Computed properties of MnNi2O3 (P-3m1)

MnNi2O3 was modelled from CuNi2O3 (P-3m1; itself made from NiO by substitution) by replacing Cu by Mn.

The geometry is from PBE (VASP, 520 eV cutoff) under symmetry constraints. Values from the machine-learned potential CHGNet 0.3.0 follow a separate relaxation.

Computing times, on virtual CPUs of a shared server
Method | k-points | One run
PBE (VASP) | 15×15×5 | 2.9 min on 2 CPUs
CHGNet 0.3.0 | n/a | under 1 s on 1 CPU
One run is the wall time to compute the 6-atom cell from scratch, at fixed geometry with those k-points, plus any analysis of its bands, orbitals and charges, which differs between methods.

PBE often misses the gap of magnetic compounds like this one. The formation energy's elemental references include antiferromagnetic fcc Mn. The density of states is a broadened average over interpolated bands, and can be 20% or more from the value at the Fermi level itself. The spins were started parallel, and another order may lie lower.

Formation energy (eV/atom): PBE gives −0.787
Spin moment per atom (μB): PBE gives 1.28
Volume per atom (Å³): PBE gives 9.76, CHGNet 0.3.0 gives 10.07
Bulk modulus (GPa): CHGNet 0.3.0 gives 100
Density of states at E_F (states/eV per atom): PBE gives 0.81

It has no band gap in PBE.

At 0 K, CHGNet 0.3.0 finds no imaginary vibration in a supercell of 24 atoms.

data_MnNi2O3
_symmetry_space_group_name_H-M 'P-3m1'
_symmetry_Int_Tables_number 164
_cell_length_a 3.058
_cell_length_b 3.058
_cell_length_c 7.231
_cell_angle_alpha 90
_cell_angle_beta 90
_cell_angle_gamma 120
loop_
_atom_site_label
_atom_site_fract_x
_atom_site_fract_y
_atom_site_fract_z
O1 0.6667 0.3333 0.3362
O2 0 0 0
Ni1 0.3333 0.6667 0.1603
Mn1 0 0 0.5